Relaxed structures: InAl3N3P

In InAl3N3P, every P atom was replaced by As or Sb. Each began in the structure of InAl3N3P, and the atoms and the lattice relaxed within its symmetry.

InAl3N3As (Pm), relaxed in r2SCAN (VASP):
{"group": "Pm", "cell": {"a": 5.647, "b": 3.391, "c": 5.898, "beta": 90.0}, "sites": [["Al", "1a", 0.9688, 0, 0.6297], ["Al", "1b", 0.5745, 0.5, 0.8356], ["Al", "1b", 0.9679, 0.5, 0.2], ["As", "1b", 0.1484, 0.5, 0.837], ["In", "1a", 0.4714, 0, 0.3324], ["N", "1a", 0.0722, 0, 0.3295], ["N", "1a", 0.6411, 0, 0.6791], ["N", "1b", 0.6358, 0.5, 0.1565]]}

InAl3N3Sb (Pm), relaxed in PBEsol (Quantum ESPRESSO):
{"group": "Pm", "cell": {"a": 6.274, "b": 3.183, "c": 6.354, "beta": 91.68}, "sites": [["Al", "1a", 0.6048, 0, 0.0539], ["Al", "1b", 0.2013, 0.5, 0.0649], ["Al", "1b", 0.8461, 0.5, 0.3974], ["In", "1a", 0.3378, 0, 0.5081], ["N", "1a", 0.3263, 0, 0.9838], ["N", "1a", 0.6931, 0, 0.3339], ["N", "1b", 0.1422, 0.5, 0.3561], ["Sb", "1b", 0.8484, 0.5, 0.822]]}
